Crystal record: Sr2Pd3O5 (Cmmm)

Sr2Pd3O5 was built from Sr2Cu3O5 (Cmmm) by replacing Cu by Pd.

Method
The geometry is from r2SCAN (our DFT code, 500 eV cutoff) under symmetry constraints. Values from PBEsol (our DFT code), the machine-learned potential PET-OMat-S and BEEF-vdW (VASP) follow a separate relaxation.

Computing times, on virtual CPUs of a shared AMD EPYC server
Method | k-points | One run
r2SCAN (our DFT code) | 9×7×7 | 67 s on 1 CPU
PBEsol (our DFT code) | 9×7×7 | 47 s on 1 CPU
BEEF-vdW (VASP) | 9×7×7 | not given
r2SCAN+rVV10 (our DFT code) | 9×7×7 | 41 s on 1 CPU
HSE06 (our DFT code) | 9×7×7 | 41 s on 8 CPUs
PET-OMat-S | n/a | under 1 s on 1 CPU
PBEsol+DMFT (w2dynamics) | 10×8×8 | not given
One run is the wall time to compute the 10-atom cell from scratch, at fixed geometry with those k-points, plus any analysis of its bands, orbitals and charges, which differs between methods. DMFT's k-points and times are for primitive cells, which can have fewer atoms, and one run covers its bands and all the iterations of its loop.

A machine-learned potential finds that this structure, once disturbed, distorts and gains at least 41 meV per atom. BEEF-vdW is a GGA with nonlocal correlation for dispersion forces, fitted with surface chemistry in mind. The density of states is a broadened average over interpolated bands, and can be 20% or more from the value at the Fermi level itself.

Properties
Method | Formation energy (eV/atom) | Volume per atom (Å³) | Density of states at E_F (states/eV per atom) | Highest phonon at Γ (cm⁻¹)
r2SCAN | −1.500 | 14.25 | 0.54 | 643
PBEsol | −1.361 | 13.98 | 0.60 | n/a
PET-OMat-S | n/a | 14.70 | n/a | 577
BEEF-vdW | −1.370 | 15.04 | 0.71 | n/a

It has no band gap in r2SCAN, and the states at the Fermi level are mainly Pd d and O p. Dynamical mean-field theory (PBEsol+DMFT in w2dynamics; U = 5.2 eV and J = 0.7 eV on Pd d; a static U of 8 eV on O p) describes the paramagnet at 600 K. Such results depend on U and J, and some true Mott insulators stay metals. The paramagnet is a Fermi liquid. It has a mass enhancement of 1.1 and no large unscreened d moment.

Stability
At 0 K, r2SCAN finds it unstable, with imaginary vibration at the zone centre (down to 142i cm⁻¹).

Structure
data_Sr2Pd3O5
_symmetry_space_group_name_H-M 'Cmmm'
_symmetry_Int_Tables_number 65
_cell_length_a 4.052
_cell_length_b 20.412
_cell_length_c 3.446
_cell_angle_alpha 90
_cell_angle_beta 90
_cell_angle_gamma 90
loop_
_atom_site_label
_atom_site_fract_x
_atom_site_fract_y
_atom_site_fract_z
O1 0 0 0.5
O2 0 0.2027 0.5
O3 0 0.4007 0.5
Pd1 0 0.5 0.5
Pd2 0 0.3024 0.5
Sr1 0 0.0992 0